Crystal record: Ba2ZnAsP (Ima2)

This crystal was built from Ba2ZnAs2 (Ibam) by replacing 50% of the As by P in an ordered pattern.

How was it computed?
Our DFT code relaxed the cell in HSE06, with our DFT code's soft PAW datasets, plane waves to 420 eV, Gaussian smearing of 0.02 eV, and energies, forces and stresses corrected to twice the k-points along each axis by r2SCAN's change. A copy was also relaxed with r2SCAN (our DFT code) and the machine-learned potential PET-MAD-S 1.6+D3(BJ).

Computing times, on virtual CPUs of a shared AMD EPYC server
Method | k-points | One run
HSE06 (our DFT code) | 3×3×3 | 49 s on 2 CPUs
r2SCAN (our DFT code) | 5×5×5 | 92 s on 1 CPU
GLLB-SC (GPAW) | 5×5×5 | not given
MS1 (VASP) | 5×5×5 | not given
DD-RSH-CAM (VASP) | 3×3×3 | not given
PET-MAD-S 1.6+D3(BJ) | n/a | under 1 s on 1 CPU
One run is the wall time to compute the 10-atom cell from scratch, at fixed geometry with those k-points, plus any analysis of its bands, orbitals and charges, which differs between methods. One run of DD-RSH-CAM (VASP) leaves out the run for its permittivity. Semilocal runs correct the energies, forces and stresses of HSE06 (our DFT code) for a coarse k-mesh, and a single run's time leaves them out.

The formation energy's elemental references include orthorhombic P. The HSE06 k-mesh is coarse, which can put its gap about 0.05 eV off.

Where are the atoms?
Orthorhombic, Ima2 (No. 46), with a = 6.495 Å, b = 13.327 Å, c = 6.864 Å
Zn 4a (0, 0, 0.254)
As 4b (1/4, 0.1087, 0.048)
P 4b (3/4, 0.1044, 0.447)
Ba 4b (1/4, 0.3631, 0.055), 4b (1/4, 0.6413, 0.445)

What is known of its stability?
At 0 K, HSE06 finds no imaginary vibration at the zone centre. Its HSE06 energy of mixing from Ba2ZnAs2 and Ba2ZnP2 in the Ibam structure is +3 meV/atom.

What does the calculation predict?
Property | Method and value
Band gap (eV) | HSE06 gives 1.24, r2SCAN gives 0.95
Formation energy (eV/atom) | HSE06 gives −1.077, r2SCAN gives −1.135, PET-MAD-S 1.6+D3(BJ) gives −1.167
Volume per atom (Å³) | HSE06 gives 29.71, r2SCAN gives 29.73, PET-MAD-S 1.6+D3(BJ) gives 28.78
Bulk modulus (GPa) | PET-MAD-S 1.6+D3(BJ) gives 46

In HSE06 the gap is indirect. GLLB-SC in the program GPAW disagrees on the band gap, giving 1.68 eV. WC in the program GPAW disagrees on the band gap, giving 0.52 eV.